Relaxed structures: Zr3Fe2Cu

Films of Zr3Fe2Cu with (110) faces were cut to different thicknesses. Each has the bulk's composition, and bare surfaces. The in-plane lattice was held at the bulk's, and all atoms relaxed.

The (110) surface of Zr3Fe2Cu (P4/mmm), 4.4 Å film, relaxed in r2SCAN:
12
Lattice="9.8039 0 0 0 4.4592 0 0 0 15.2105" pbc="T T F"
Zr 0 2.23 6.456
Zr 3.054 2.23 6.457
Zr 6.75 2.23 6.457
Fe 1.616 0 6.789
Fe 8.188 0 6.789
Cu 4.902 0 6.859
Fe 1.616 2.23 8.422
Cu 4.902 2.23 8.352
Fe 8.188 2.23 8.422
Zr 0 0 8.754
Zr 3.054 0 8.754
Zr 6.75 0 8.754

The (110) surface of Zr3Fe2Cu (P4/mmm), 4.4 Å film, relaxed in PBEsol:
12
Lattice="9.696 0 0 0 4.421 0 0 0 15.2105" pbc="T T F"
Zr 0 2.21 6.468
Zr 3.036 2.21 6.458
Zr 6.66 2.21 6.458
Fe 1.609 0 6.799
Cu 4.848 0 6.845
Fe 8.087 0 6.799
Fe 1.609 2.21 8.412
Cu 4.848 2.21 8.366
Fe 8.087 2.21 8.412
Zr 0 0 8.742
Zr 3.036 0 8.752
Zr 6.66 0 8.752

The (110) surface of Zr3Fe2Cu (P4/mmm), 6.6 Å film, relaxed in r2SCAN:
18
Lattice="9.8039 0 0 0 4.4592 0 0 0 17.421" pbc="T T F"
Zr 0 2.23 6.395
Zr 3.063 2.23 6.452
Zr 6.741 2.23 6.452
Fe 1.622 0 6.71
Cu 4.902 0 6.692
Fe 8.182 0 6.71
Zr 0 0 8.711
Zr 3.129 0 8.711
Zr 6.675 0 8.711
Fe 1.594 2.23 8.711
Cu 4.902 2.23 8.711
Fe 8.21 2.23 8.711
Fe 1.622 0 10.711
Cu 4.902 0 10.729
Fe 8.182 0 10.711
Zr 0 2.23 11.026
Zr 3.063 2.23 10.969
Zr 6.741 2.23 10.969

The (110) surface of Zr3Fe2Cu (P4/mmm), 6.6 Å film, relaxed in PBEsol:
18
Lattice="9.696 0 0 0 4.421 0 0 0 17.421" pbc="T T F"
Zr 0 2.21 6.432
Zr 3.043 2.21 6.474
Zr 6.653 2.21 6.474
Fe 1.605 0 6.726
Cu 4.848 0 6.686
Fe 8.091 0 6.726
Zr 0 0 8.711
Zr 3.106 0 8.711
Zr 6.59 0 8.711
Fe 1.578 2.21 8.711
Cu 4.848 2.21 8.711
Fe 8.118 2.21 8.711
Fe 1.605 0 10.695
Cu 4.848 0 10.735
Fe 8.091 0 10.695
Zr 3.043 2.21 10.947
Zr 6.653 2.21 10.947
Zr 0 2.21 10.989
